Relaxed structures: ZrPt3S2Se6

One point defect at a time was put into ZrPt3S2Se6: S-on-Se antisite (site 1 of 6); Pt vacancy (site 2 of 3); Li interstitial. The perfect cell has 36 atoms. Its lattice was held, and the atoms relaxed.

ZrPt3S2Se6 (P3m1), relaxed in r2SCAN+D3(BJ) (VASP):
{"group": "P3m1", "cell": {"a": 3.692, "c": 21.568}, "sites": [["Pt", "1a", 0, 0, 0.23], ["Pt", "1a", 0, 0, 0.7692], ["Pt", "1a", 0, 0, 0.9991], ["S", "1c", "2/3", "1/3", 0.1759], ["S", "1c", "2/3", "1/3", 0.9448], ["Se", "1b", "1/3", "2/3", 0.0591], ["Se", "1b", "1/3", "2/3", 0.2903], ["Se", "1b", "1/3", "2/3", 0.5728], ["Se", "1b", "1/3", "2/3", 0.8297], ["Se", "1c", "2/3", "1/3", 0.4231], ["Se", "1c", "2/3", "1/3", 0.7078], ["Zr", "1a", 0, 0, 0.4982]]}

ZrPt3S2Se6 (P3m1), relaxed in rev-vdW-DF2 (VASP):
{"group": "P3m1", "cell": {"a": 3.716, "c": 21.053}, "sites": [["Pt", "1a", 0, 0, 0.0009], ["Pt", "1a", 0, 0, 0.2295], ["Pt", "1a", 0, 0, 0.7713], ["S", "1b", "1/3", "2/3", 0.0568], ["S", "1b", "1/3", "2/3", 0.827], ["Se", "1b", "1/3", "2/3", 0.2929], ["Se", "1b", "1/3", "2/3", 0.5796], ["Se", "1c", "2/3", "1/3", 0.1671], ["Se", "1c", "2/3", "1/3", 0.4251], ["Se", "1c", "2/3", "1/3", 0.7089], ["Se", "1c", "2/3", "1/3", 0.9389], ["Zr", "1a", 0, 0, 0.5021]]}

A neutral S-on-Se antisite (site 1 of 6) in ZrPt3S2Se6 (P3m1), 36-atom cell, relaxed in r2SCAN+D3(BJ) (VASP):
{"group": "P31m", "cell": {"a": 6.394, "c": 21.568}, "sites": [["Pt", "3c", 0, 0.3293, 0.9993], ["Pt", "3c", 0, 0.3333, 0.23], ["Pt", "3c", 0, 0.3336, 0.7716], ["S", "1a", 0, 0, 0.9458], ["S", "3c", 0, 0.6626, 0.0533], ["S", "3c", 0, 0.6671, 0.8258], ["Se", "1a", 0, 0, 0.1694], ["Se", "1a", 0, 0, 0.4273], ["Se", "1a", 0, 0, 0.7115], ["Se", "2b", "1/3", "2/3", 0.1695], ["Se", "2b", "1/3", "2/3", 0.4274], ["Se", "2b", "1/3", "2/3", 0.7112], ["Se", "2b", "1/3", "2/3", 0.9394], ["Se", "3c", 0, 0.6665, 0.2914], ["Se", "3c", 0, 0.6667, 0.577], ["Zr", "3c", 0, 0.3333, 0.5019]]}

A neutral S-on-Se antisite (site 1 of 6) in ZrPt3S2Se6 (P3m1), 36-atom cell, relaxed in rev-vdW-DF2 (VASP):
{"group": "P31m", "cell": {"a": 6.437, "c": 21.053}, "sites": [["Pt", "3c", 0, 0.329, 0.9993], ["Pt", "3c", 0, 0.3332, 0.2288], ["Pt", "3c", 0, 0.3337, 0.7727], ["S", "1a", 0, 0, 0.9441], ["S", "3c", 0, 0.6621, 0.0548], ["S", "3c", 0, 0.667, 0.8284], ["Se", "1a", 0, 0, 0.1663], ["Se", "1a", 0, 0, 0.4252], ["Se", "1a", 0, 0, 0.7106], ["Se", "2b", "1/3", "2/3", 0.1664], ["Se", "2b", "1/3", "2/3", 0.4253], ["Se", "2b", "1/3", "2/3", 0.7102], ["Se", "2b", "1/3", "2/3", 0.9375], ["Se", "3c", 0, 0.6665, 0.2923], ["Se", "3c", 0, 0.6667, 0.5798], ["Zr", "3c", 0, 0.3333, 0.5023]]}

A neutral Pt vacancy (site 2 of 3) in ZrPt3S2Se6 (P3m1), 36-atom cell, relaxed in r2SCAN+D3(BJ) (VASP):
{"group": "P31m", "cell": {"a": 6.394, "c": 21.568}, "sites": [["Pt", "1a", 0, 0, 0.2253], ["Pt", "1a", 0, 0, 0.9974], ["Pt", "2b", "1/3", "2/3", 0.2253], ["Pt", "2b", "1/3", "2/3", 0.7811], ["Pt", "2b", "1/3", "2/3", 0.9949], ["S", "3c", 0, 0.3358, 0.0491], ["S", "3c", 0, 0.3698, 0.838], ["Se", "3c", 0, 0.3332, 0.2869], ["Se", "3c", 0, 0.334, 0.578], ["Se", "3c", 0, 0.6608, 0.7183], ["Se", "3c", 0, 0.6666, 0.1648], ["Se", "3c", 0, 0.6671, 0.4281], ["Se", "3c", 0, 0.6673, 0.9346], ["Zr", "1a", 0, 0, 0.5036], ["Zr", "2b", "1/3", "2/3", 0.5031]]}

A neutral Pt vacancy (site 2 of 3) in ZrPt3S2Se6 (P3m1), 36-atom cell, relaxed in rev-vdW-DF2 (VASP):
{"group": "P31m", "cell": {"a": 6.437, "c": 21.053}, "sites": [["Pt", "1a", 0, 0, 0.2272], ["Pt", "1a", 0, 0, 0.9982], ["Pt", "2b", "1/3", "2/3", 0.2272], ["Pt", "2b", "1/3", "2/3", 0.7765], ["Pt", "2b", "1/3", "2/3", 0.9958], ["S", "3c", 0, 0.3355, 0.0514], ["S", "3c", 0, 0.3667, 0.8351], ["Se", "3c", 0, 0.333, 0.2907], ["Se", "3c", 0, 0.3355, 0.5816], ["Se", "3c", 0, 0.6664, 0.1646], ["Se", "3c", 0, 0.6668, 0.9331], ["Se", "3c", 0, 0.6678, 0.4269], ["Se", "3c", 0, 0.6685, 0.7137], ["Zr", "1a", 0, 0, 0.505], ["Zr", "2b", "1/3", "2/3", 0.5039]]}

A neutral Li interstitial in ZrPt3S2Se6 (P3m1), 36-atom cell, relaxed in r2SCAN+D3(BJ) (VASP):
{"group": "P31m", "cell": {"a": 6.394, "c": 21.568}, "sites": [["Li", "1a", 0, 0, 0.3616], ["Pt", "1a", 0, 0, 0.2254], ["Pt", "1a", 0, 0, 0.7722], ["Pt", "1a", 0, 0, 0.9988], ["Pt", "2b", "1/3", "2/3", 0.2255], ["Pt", "2b", "1/3", "2/3", 0.7721], ["Pt", "2b", "1/3", "2/3", 0.9988], ["S", "3c", 0, 0.3333, 0.053], ["S", "3c", 0, 0.3334, 0.8261], ["Se", "3c", 0, 0.335, 0.582], ["Se", "3c", 0, 0.3366, 0.2873], ["Se", "3c", 0, 0.666, 0.431], ["Se", "3c", 0, 0.6664, 0.1649], ["Se", "3c", 0, 0.6667, 0.9389], ["Se", "3c", 0, 0.6667, 0.7118], ["Zr", "1a", 0, 0, 0.5091], ["Zr", "2b", "1/3", "2/3", 0.5068]]}

A neutral Li interstitial in ZrPt3S2Se6 (P3m1), 36-atom cell, relaxed in rev-vdW-DF2 (VASP):
{"group": "P31m", "cell": {"a": 6.437, "c": 21.053}, "sites": [["Li", "1a", 0, 0, 0.3604], ["Pt", "1a", 0, 0, 0.2241], ["Pt", "1a", 0, 0, 0.7733], ["Pt", "1a", 0, 0, 0.9984], ["Pt", "2b", "1/3", "2/3", 0.2237], ["Pt", "2b", "1/3", "2/3", 0.7733], ["Pt", "2b", "1/3", "2/3", 0.9984], ["S", "3c", 0, 0.3333, 0.8288], ["S", "3c", 0, 0.3334, 0.0542], ["Se", "3c", 0, 0.3345, 0.5857], ["Se", "3c", 0, 0.3385, 0.2877], ["Se", "3c", 0, 0.6647, 0.4301], ["Se", "3c", 0, 0.6666, 0.9364], ["Se", "3c", 0, 0.6667, 0.711], ["Se", "3c", 0, 0.667, 0.1614], ["Zr", "1a", 0, 0, 0.5099], ["Zr", "2b", "1/3", "2/3", 0.5081]]}
